Relaxed structures: Mg3SeTe2

Films of Mg3SeTe2 with (010) faces were cut to different thicknesses. Each has the bulk's composition, and bare surfaces. Indices refer to the conventional cell of the ordered crystal (Cc). On the cubic axes of the simpler crystal in which Se and Te aren't told apart, (010) is of the type {110}. The in-plane lattice was held at the bulk's, and all atoms relaxed.

The (010) surface of Mg3SeTe2 (Cc), 6.7 Å film, relaxed in HSE06:
12
Lattice="7.6887 -0.0006 0 -2.5483 7.267 0 0 0 17.6965" pbc="T T F"
Te 5.067 4.45 6.368
Se 2.435 0.86 6.62
Mg 2.662 3.327 6.975
Mg -2.363 7.092 6.975
Mg 3.516 0.092 8.817
Te 6.185 0.928 8.848
Te 1.066 4.562 8.848
Mg 6.087 3.725 8.879
Mg 2.755 3.458 10.722
Mg 5.232 6.96 10.721
Se 5.005 4.493 11.077
Te 2.497 0.816 11.329

The (010) surface of Mg3SeTe2 (Cc), 6.7 Å film, relaxed in PBEsol:
12
Lattice="7.6607 0.0001 0 -2.5384 7.2414 0 0 0 17.6965" pbc="T T F"
Te 5.06 4.426 6.37
Se 2.439 0.848 6.59
Mg 2.655 3.311 6.995
Mg -2.349 7.066 6.994
Mg 3.485 0.105 8.808
Te 6.149 0.935 8.848
Te 1.05 4.556 8.848
Mg 6.046 3.726 8.889
Mg 2.75 3.445 10.702
Mg 5.216 6.931 10.701
Se 5 4.469 11.106
Te 2.499 0.805 11.327

The (010) surface of Mg3SeTe2 (Cc), 6.7 Å film, relaxed in r2SCAN:
12
Lattice="7.689 -0.0021 0 -2.5498 7.2674 0 0 0 17.6965" pbc="T T F"
Te 5.065 4.449 6.356
Se 2.433 0.861 6.632
Mg 2.662 3.327 6.97
Mg -2.366 7.091 6.97
Mg 3.518 0.09 8.826
Te 6.186 0.926 8.848
Te 1.067 4.561 8.848
Mg 6.087 3.723 8.87
Mg 2.754 3.457 10.727
Mg 5.232 6.96 10.726
Se 5.003 4.493 11.064
Te 2.496 0.816 11.34

The (010) surface of Mg3SeTe2 (Cc), 13.3 Å film, relaxed in HSE06:
24
Lattice="7.6887 -0.0006 0 -2.5483 7.267 0 0 0 24.3501" pbc="T T F"
Te 5.101 4.416 6.407
Se 2.489 0.83 6.501
Mg -2.267 7.048 7.028
Mg 2.731 3.252 7.083
Mg 1.095 7.266 8.607
Te 6.258 0.884 8.854
Mg 6.156 3.672 8.86
Te 1.133 4.507 8.93
Te 2.429 0.878 10.999
Se 4.984 4.501 11.059
Mg 4.984 7.099 11.115
Mg 2.503 3.677 11.242
Mg 6.347 3.677 13.108
Mg 1.139 7.1 13.235
Se 1.139 4.501 13.291
Te 6.274 0.878 13.351
Te 4.978 4.507 15.42
Te 2.413 0.884 15.496
Mg 2.312 3.673 15.49
Mg 4.939 7.266 15.743
Mg -1.114 3.252 17.267
Mg 1.578 7.047 17.322
Se 6.333 0.829 17.849
Te 1.257 4.416 17.943

The (010) surface of Mg3SeTe2 (Cc), 13.3 Å film, relaxed in PBEsol:
24
Lattice="7.6607 0.0001 0 -2.5384 7.2414 0 0 0 24.3501" pbc="T T F"
Te 5.09 4.395 6.413
Se 2.492 0.819 6.484
Mg 2.731 3.228 7.133
Mg -2.244 7.017 7.078
Mg 1.09 7.24 8.598
Te 6.23 0.889 8.883
Mg 6.123 3.669 8.868
Te 1.121 4.494 8.958
Te 2.417 0.88 10.982
Se 4.958 4.489 11.059
Mg 4.961 7.079 11.135
Mg 2.492 3.666 11.256
Mg 6.323 3.666 13.094
Mg 1.131 7.079 13.215
Se 1.128 4.489 13.291
Te 6.248 0.88 13.368
Te 4.951 4.494 15.392
Te 2.399 0.889 15.467
Mg 2.292 3.669 15.482
Mg 4.921 7.24 15.752
Mg -1.099 3.228 17.217
Mg 1.587 7.017 17.272
Se 6.322 0.819 17.866
Te 1.26 4.395 17.937

The (010) surface of Mg3SeTe2 (Cc), 13.3 Å film, relaxed in r2SCAN:
24
Lattice="7.689 -0.0021 0 -2.5498 7.2674 0 0 0 24.3501" pbc="T T F"
Te 5.101 4.414 6.403
Se 2.488 0.83 6.507
Mg -2.269 7.048 7.018
Mg 2.729 3.253 7.077
Mg 3.641 -0.001 8.612
Te 6.258 0.882 8.848
Mg 6.155 3.671 8.86
Te 1.133 4.507 8.93
Te 2.43 0.877 11.005
Se 4.984 4.499 11.058
Mg 4.983 7.096 11.109
Mg 2.504 3.677 11.244
Mg 6.349 3.676 13.106
Mg 1.138 7.097 13.241
Te 6.274 0.876 13.345
Se 1.14 4.5 13.292
Te 4.978 4.506 15.42
Te 2.414 0.883 15.502
Mg 2.311 3.672 15.49
Mg 7.486 -0.002 15.738
Mg -1.116 3.254 17.273
Mg 1.575 7.047 17.332
Se 6.332 0.829 17.843
Te 1.256 4.415 17.947

The (010) surface of Mg3SeTe2 (Cc), 20.0 Å film, relaxed in HSE06:
36
Lattice="7.6887 -0.0006 0 -2.5483 7.267 0 0 0 31.0037" pbc="T T F"
Te 5.131 4.398 6.391
Se 2.515 0.809 6.504
Mg -2.245 7.03 7.013
Mg 2.757 3.238 7.053
Mg 1.112 7.255 8.62
Te 6.281 0.867 8.838
Mg 6.18 3.656 8.849
Te 1.156 4.491 8.893
Te 2.456 0.857 11.023
Se 5.011 4.484 11.05
Mg 5.008 7.081 11.094
Mg 2.528 3.661 11.194
Mg 6.367 3.666 13.117
Se 1.156 4.49 13.229
Te 6.279 0.872 13.314
Mg 1.152 7.085 13.288
Mg 2.375 3.622 15.346
Te 5.019 4.482 15.434
Te 2.449 0.849 15.569
Mg 4.945 7.255 15.657
Mg 6.27 3.451 17.716
Te 1.161 4.506 17.689
Se 6.275 0.856 17.775
Mg 3.797 0.033 17.887
Mg 7.647 0.027 19.81
Mg 2.438 3.448 19.909
Se 2.44 0.85 19.953
Te 5.026 4.49 19.98
Te 6.274 0.858 22.11
Mg 3.609 0.023 22.155
Te 1.162 4.501 22.165
Mg 6.231 3.621 22.384
Mg 2.873 3.396 23.991
Mg -2.362 6.872 23.951
Se 5.085 4.442 24.5
Te 2.561 0.765 24.612

The (010) surface of Mg3SeTe2 (Cc), 20.0 Å film, relaxed in PBEsol:
36
Lattice="7.6607 0.0001 0 -2.5384 7.2414 0 0 0 31.0037" pbc="T T F"
Te 5.124 4.374 6.409
Se 2.522 0.795 6.501
Mg 2.759 3.213 7.11
Mg -2.22 6.997 7.069
Mg 1.107 7.23 8.629
Te 6.254 0.871 8.871
Mg 6.147 3.651 8.871
Te 1.145 4.477 8.927
Te 2.447 0.856 11.026
Se 4.988 4.471 11.066
Mg 4.987 7.059 11.116
Mg 2.519 3.65 11.214
Mg 6.343 3.658 13.121
Se 1.147 4.478 13.236
Te 6.251 0.875 13.328
Mg 1.142 7.063 13.291
Mg 2.363 3.611 15.343
Te 5 4.468 15.433
Te 2.439 0.847 15.571
Mg 4.924 7.231 15.661
Mg 6.241 3.442 17.713
Te 1.151 4.496 17.676
Se 6.247 0.857 17.767
Mg 3.781 0.037 17.882
Mg 7.618 0.029 19.79
Se 2.427 0.85 19.938
Mg 2.426 3.438 19.887
Te 5.008 4.477 19.977
Mg 3.586 0.03 22.132
Te 6.244 0.857 22.077
Te 1.154 4.492 22.133
Mg 6.207 3.61 22.375
Mg 2.879 3.376 23.935
Mg -2.34 6.834 23.894
Se 5.083 4.416 24.503
Te 2.563 0.753 24.595

The (010) surface of Mg3SeTe2 (Cc), 20.0 Å film, relaxed in r2SCAN:
36
Lattice="7.689 -0.0021 0 -2.5498 7.2674 0 0 0 31.0037" pbc="T T F"
Te 5.129 4.397 6.387
Se 2.513 0.81 6.511
Mg 2.754 3.239 7.047
Mg -2.249 7.031 7.006
Mg 1.109 7.256 8.625
Te 6.281 0.866 8.837
Mg 6.179 3.655 8.849
Te 1.155 4.491 8.893
Te 2.456 0.856 11.03
Se 5.011 4.482 11.049
Mg 5.007 7.078 11.093
Mg 2.53 3.661 11.195
Mg 6.369 3.665 13.113
Se 1.157 4.489 13.228
Te 6.28 0.87 13.314
Mg 1.151 7.082 13.292
Mg 2.374 3.621 15.344
Te 5.019 4.481 15.43
Te 2.449 0.848 15.574
Mg 4.943 7.254 15.659
Mg 6.27 3.447 17.711
Te 1.161 4.505 17.689
Se 6.276 0.855 17.776
Mg 3.799 0.033 17.891
Mg 7.65 0.026 19.809
Mg 2.437 3.445 19.91
Se 2.441 0.85 19.955
Te 5.026 4.489 19.974
Te 6.275 0.856 22.11
Mg 3.609 0.022 22.155
Te 1.161 4.5 22.167
Mg 6.229 3.621 22.378
Mg 2.871 3.396 23.997
Mg -2.365 6.873 23.956
Se 5.082 4.443 24.492
Te 2.56 0.765 24.616
